Relaxed structures: As

Sheets with different numbers of (0001) layers were taken from layered As, stacked as in the bulk. Each sheet stands free in vacuum, and its atoms and in-plane lattice relaxed.

As (R-3m), relaxed in r2SCAN+D4 (VASP):
{"group": "R-3m", "cell": {"a": 3.762, "c": 10.667}, "sites": [["As", "6c", 0, 0, 0.2263]]}

A sheet of As (R-3m), 1 layer, relaxed in r2SCAN+D3(BJ) (our DFT code):
2
Lattice="3.5663 0 0 -1.7831 3.0885 0 0 0 14.2882" pbc="T T F"
As 1.783 1.029 6.459
As 0 0 7.829

A sheet of As (R-3m), 1 layer, relaxed in rVV10 (our DFT code):
2
Lattice="3.6429 0 0 -1.8214 3.1548 0 0 0 14.2882" pbc="T T F"
As 1.821 1.052 6.444
As 0 0 7.844

A sheet of As (R-3m), 1 layer, relaxed in LDA (VASP):
2
Lattice="3.5264 0 0 -1.7632 3.054 0 0 0 14.2882" pbc="T T F"
As 1.763 1.018 6.45
As 0 0 7.839

A sheet of As (R-3m), 1 layer, relaxed in r2SCAN+D4 (VASP):
2
Lattice="3.5665 0 0 -1.7832 3.0887 0 0 0 14.2882" pbc="T T F"
As 1.783 1.03 6.457
As 0 0 7.831

A sheet of As (R-3m), 2 layers, relaxed in r2SCAN+D3(BJ) (our DFT code):
4
Lattice="3.5789 0 0 -1.7895 3.0994 0 0 0 17.9845" pbc="T T F"
As 1.789 1.033 5.982
As 0 0 7.346
As 0 2.066 10.639
As 1.789 1.033 12.002

A sheet of As (R-3m), 2 layers, relaxed in rVV10 (our DFT code):
4
Lattice="3.6955 0 0 -1.8477 3.2004 0 0 0 17.9845" pbc="T T F"
As 1.848 1.067 6.184
As 0 0 7.562
As 0 2.134 10.422
As 1.848 1.067 11.8

A sheet of As (R-3m), 2 layers, relaxed in LDA (VASP):
4
Lattice="3.6548 0 0 -1.8274 3.1652 0 0 0 17.9845" pbc="T T F"
As 1.827 1.055 6.618
As 0 0 7.944
As 0 2.11 10.04
As 1.827 1.055 11.367

A sheet of As (R-3m), 2 layers, relaxed in r2SCAN+D4 (VASP):
4
Lattice="3.5797 0 0 -1.7898 3.1001 0 0 0 17.9845" pbc="T T F"
As 1.79 1.033 5.957
As 0 0 7.326
As 0 2.067 10.658
As 1.79 1.033 12.027

A sheet of As (R-3m), 3 layers, relaxed in r2SCAN+D3(BJ) (our DFT code) (doubtful):
6
Lattice="3.6568 0 0 -1.8284 3.1669 0 0 0 21.6808" pbc="T T F"
As 1.828 1.056 6.266
As 0 0 7.594
As 0 2.111 10.182
As 1.828 1.056 11.498
As 0 0 14.087
As 0 2.111 15.415

A sheet of As (R-3m), 3 layers, relaxed in rVV10 (our DFT code):
6
Lattice="3.7555 0 0 -1.8777 3.2523 0 0 0 21.6808" pbc="T T F"
As 1.878 1.084 6.256
As 0 0 7.608
As 0 2.168 10.17
As 1.878 1.084 11.51
As 0 0 14.073
As 0 2.168 15.424

A sheet of As (R-3m), 3 layers, relaxed in LDA (VASP):
6
Lattice="3.6921 0 0 -1.846 3.1974 0 0 0 21.6808" pbc="T T F"
As 1.846 1.066 6.783
As 0 0 8.098
As 0 2.132 10.187
As 1.846 1.066 11.494
As 0 0 13.582
As 0 2.132 14.898

A sheet of As (R-3m), 3 layers, relaxed in r2SCAN+D4 (VASP):
6
Lattice="3.6611 0 0 -1.8305 3.1706 0 0 0 21.6808" pbc="T T F"
As 1.831 1.057 6.263
As 0 0 7.594
As 0 2.114 10.18
As 1.831 1.057 11.5
As 0 0 14.087
As 0 2.114 15.418

A sheet of As (R-3m), 4 layers, relaxed in r2SCAN+D3(BJ) (our DFT code) (doubtful):
8
Lattice="3.6904 0 0 -1.8452 3.196 0 0 0 25.3771" pbc="T T F"
As 1.845 1.065 6.495
As 0 0 7.809
As 0 2.131 10.212
As 1.845 1.065 11.508
As 0 0 13.869
As 0 2.131 15.165
As 1.845 1.065 17.568
As 0 0 18.882

A sheet of As (R-3m), 4 layers, relaxed in rVV10 (our DFT code):
8
Lattice="3.7856 0 0 -1.8928 3.2784 0 0 0 25.3771" pbc="T T F"
As 1.893 1.093 6.283
As 0 0 7.619
As 0 2.186 10.13
As 1.893 1.093 11.454
As 0 0 13.923
As 0 2.186 15.247
As 1.893 1.093 17.758
As 0 0 19.094

A sheet of As (R-3m), 4 layers, relaxed in LDA (VASP):
8
Lattice="3.7161 0 0 -1.8581 3.2182 0 0 0 25.3771" pbc="T T F"
As 1.858 1.073 6.976
As 0 0 8.277
As 0 2.145 10.352
As 1.858 1.073 11.649
As 0 0 13.728
As 0 2.145 15.026
As 1.858 1.073 17.1
As 0 0 18.401

A sheet of As (R-3m), 4 layers, relaxed in r2SCAN+D4 (VASP):
8
Lattice="3.6953 0 0 -1.8476 3.2002 0 0 0 25.3771" pbc="T T F"
As 1.848 1.067 6.486
As 0 0 7.804
As 0 2.133 10.203
As 1.848 1.067 11.504
As 0 0 13.873
As 0 2.133 15.174
As 1.848 1.067 17.573
As 0 0 18.891
